Cubic LiAu5 from first principles

This crystal was built from CaAu5 (F-43m) by replacing Ca by Li.

Method
Our DFT code relaxed the cell in r2SCAN, with our DFT code's soft PAW datasets, plane waves to 500 eV, Gaussian smearing of 0.1 eV. A copy was also relaxed with PBEsol (our DFT code) and the machine-learned potential PET-OMat-S.

Computing times, on virtual CPUs of a shared Intel Xeon (Granite Rapids) server
Method | k-points | One run
r2SCAN (our DFT code) | 8×8×8 | 30 s on 1 CPU
r2SCAN (GPAW) | 8×8×8 | not given
PBEsol (our DFT code) | 8×8×8 | 13 s on 1 CPU
PET-OMat-S | n/a | under 1 s on 1 CPU
One run is the wall time to compute the 6-atom cell from scratch, at fixed geometry with those k-points, plus any analysis of its bands, orbitals and charges, which differs between methods.

A machine-learned potential finds that this structure, once disturbed, distorts and gains at least 28 meV per atom. The density of states is a broadened average over interpolated bands, and can be 20% or more from the value at the Fermi level itself.

Structure
{"space_group": "F-43m (No. 216)", "abc_angstrom": [7.688, 7.688, 7.688], "angles": [90, 90, 90], "sites": [["Li", "4a", 0, 0, 0], ["Au", "16e", 0.125, 0.125, 0.375], ["Au", "4d", 0.25, 0.25, 0.75]]}

Properties
Formation energy (eV/atom): r2SCAN gives −0.136, PBEsol gives −0.095, PET-OMat-S gives −0.167
Volume per atom (Å³): r2SCAN gives 18.93, PBEsol gives 18.42, PET-OMat-S gives 19.36
Bulk modulus (GPa): PBEsol gives 121
Density of states at E_F (states/eV per atom): r2SCAN gives 0.19, PBEsol gives 0.20
Shear modulus (GPa): PBEsol gives 33
Debye temperature from elasticity (K): PBEsol gives 190
Highest phonon at Γ (cm⁻¹): PBEsol gives 245, PET-OMat-S gives 224

It has no band gap in r2SCAN, and the states at the Fermi level are mainly Au d, Au p and Au s.

Stability
At 0 K, PBEsol finds it unstable, with imaginary vibration at the zone centre (down to 32i cm⁻¹).